Relaxed structures: ScPb2TaO6

Hydrostatic pressure was applied to ScPb2TaO6. The atoms and the lattice relaxed at each pressure.

ScPb2TaO6 (P4/mmm), unstable to distortion according to a learned potential, relaxed in revTPSS (VASP):
{"group": "P4/mmm", "cell": {"a": 4.057, "c": 8.175}, "sites": [["O", "2e", 0, 0.5, 0.5], ["O", "2f", 0, 0.5, 0], ["O", "2h", 0.5, 0.5, 0.2597], ["Pb", "2g", 0, 0, 0.2193], ["Sc", "1c", 0.5, 0.5, 0], ["Ta", "1d", 0.5, 0.5, 0.5]]}

ScPb2TaO6 (P4/mmm), at 4 GPa, relaxed in r2SCAN (VASP):
{"group": "P4/mmm", "cell": {"a": 4.029, "c": 8.13}, "sites": [["O", "2e", 0, 0.5, 0.5], ["O", "2f", 0, 0.5, 0], ["O", "2h", 0.5, 0.5, 0.2599], ["Pb", "2g", 0, 0, 0.2201], ["Sc", "1c", 0.5, 0.5, 0], ["Ta", "1d", 0.5, 0.5, 0.5]]}

ScPb2TaO6 (P4/mmm), at 4 GPa, relaxed in PBEsol (VASP):
{"group": "P4/mmm", "cell": {"a": 4.012, "c": 8.094}, "sites": [["O", "2e", 0, 0.5, 0.5], ["O", "2f", 0, 0.5, 0], ["O", "2h", 0.5, 0.5, 0.2589], ["Pb", "2g", 0, 0, 0.2199], ["Sc", "1c", 0.5, 0.5, 0], ["Ta", "1d", 0.5, 0.5, 0.5]]}

ScPb2TaO6 (P4/mmm), at 8 GPa, relaxed in r2SCAN (VASP):
{"group": "P4/mmm", "cell": {"a": 4.004, "c": 8.07}, "sites": [["O", "2e", 0, 0.5, 0.5], ["O", "2f", 0, 0.5, 0], ["O", "2h", 0.5, 0.5, 0.2592], ["Pb", "2g", 0, 0, 0.2205], ["Sc", "1c", 0.5, 0.5, 0], ["Ta", "1d", 0.5, 0.5, 0.5]]}

ScPb2TaO6 (P4/mmm), at 8 GPa, relaxed in PBEsol (VASP):
{"group": "P4/mmm", "cell": {"a": 3.986, "c": 8.034}, "sites": [["O", "2e", 0, 0.5, 0.5], ["O", "2f", 0, 0.5, 0], ["O", "2h", 0.5, 0.5, 0.2582], ["Pb", "2g", 0, 0, 0.2203], ["Sc", "1c", 0.5, 0.5, 0], ["Ta", "1d", 0.5, 0.5, 0.5]]}

ScPb2TaO6 (P4/mmm), at 16 GPa, relaxed in r2SCAN (VASP):
{"group": "P4/mmm", "cell": {"a": 3.959, "c": 7.967}, "sites": [["O", "2e", 0, 0.5, 0.5], ["O", "2f", 0, 0.5, 0], ["O", "2h", 0.5, 0.5, 0.258], ["Pb", "2g", 0, 0, 0.2212], ["Sc", "1c", 0.5, 0.5, 0], ["Ta", "1d", 0.5, 0.5, 0.5]]}

ScPb2TaO6 (P4/mmm), at 16 GPa, relaxed in PBEsol (VASP):
{"group": "P4/mmm", "cell": {"a": 3.942, "c": 7.931}, "sites": [["O", "2e", 0, 0.5, 0.5], ["O", "2f", 0, 0.5, 0], ["O", "2h", 0.5, 0.5, 0.2571], ["Pb", "2g", 0, 0, 0.2211], ["Sc", "1c", 0.5, 0.5, 0], ["Ta", "1d", 0.5, 0.5, 0.5]]}

ScPb2TaO6 (P4/mmm), at 16 GPa, relaxed in revTPSS (VASP):
{"group": "P4/mmm", "cell": {"a": 3.957, "c": 7.948}, "sites": [["O", "2e", 0, 0.5, 0.5], ["O", "2f", 0, 0.5, 0], ["O", "2h", 0.5, 0.5, 0.2572], ["Pb", "2g", 0, 0, 0.2212], ["Sc", "1c", 0.5, 0.5, 0], ["Ta", "1d", 0.5, 0.5, 0.5]]}
